Relaxed structures: MnCoNi6

Hydrostatic pressure was applied to MnCoNi6. The atoms and the lattice relaxed at each pressure.

MnCoNi6 (R-3m), at 4 GPa, spin-polarized, relaxed in PBEsol (VASP):
{"group": "R-3m", "cell": {"a": 3.904, "c": 19.111}, "sites": [["Co", "3b", 0, 0, 0.5], ["Mn", "3a", 0, 0, 0], ["Ni", "6c", 0, 0, 0.1253], ["Ni", "6c", 0, 0, 0.2495], ["Ni", "6c", 0, 0, 0.3757]]}

MnCoNi6 (R-3m), at 8 GPa, spin-polarized, relaxed in PBEsol (VASP):
{"group": "R-3m", "cell": {"a": 3.882, "c": 19.001}, "sites": [["Co", "3b", 0, 0, 0.5], ["Mn", "3a", 0, 0, 0], ["Ni", "6c", 0, 0, 0.1252], ["Ni", "6c", 0, 0, 0.2495], ["Ni", "6c", 0, 0, 0.3757]]}

MnCoNi6 (R-3m), at 16 GPa, spin-polarized, relaxed in PBEsol (VASP):
{"group": "R-3m", "cell": {"a": 3.841, "c": 18.807}, "sites": [["Co", "3b", 0, 0, 0.5], ["Mn", "3a", 0, 0, 0], ["Ni", "6c", 0, 0, 0.1251], ["Ni", "6c", 0, 0, 0.2494], ["Ni", "6c", 0, 0, 0.3756]]}
